Relaxed structures: InSe

In InSe, every Se atom was replaced by S or Te. Each began in the structure of InSe, and the atoms and the lattice relaxed within its symmetry.

InTe (P-6m2), held on the lattice of InSe, relaxed in PBE+D3(BJ) (VASP):
{"group": "P-6m2", "cell": {"a": 4.038, "c": 16.615}, "sites": [["In", "2g", 0, 0, 0.4194], ["In", "2h", "1/3", "2/3", 0.0806], ["Te", "2h", "1/3", "2/3", 0.3299], ["Te", "2i", "2/3", "1/3", 0.1711]]}
